Relaxed structures: ZrNbC2

In ZrNbC2, every Nb atom was replaced by V, Mo or W. Each began in the structure of ZrNbC2, and the atoms and the lattice relaxed within its symmetry.

ZrWC2 (R-3m), relaxed in PBE (VASP):
{"group": "R-3m", "cell": {"a": 3.194, "c": 15.698}, "sites": [["C", "6c", 0, 0, 0.2442], ["W", "3b", 0, 0, 0.5], ["Zr", "3a", 0, 0, 0]]}

ZrMoC2 (R-3m), held on the lattice of ZrNbC2, relaxed in PBE (VASP):
{"group": "R-3m", "cell": {"a": 3.241, "c": 15.94}, "sites": [["C", "6c", 0, 0, 0.2448], ["Mo", "3b", 0, 0, 0.5], ["Zr", "3a", 0, 0, 0]]}
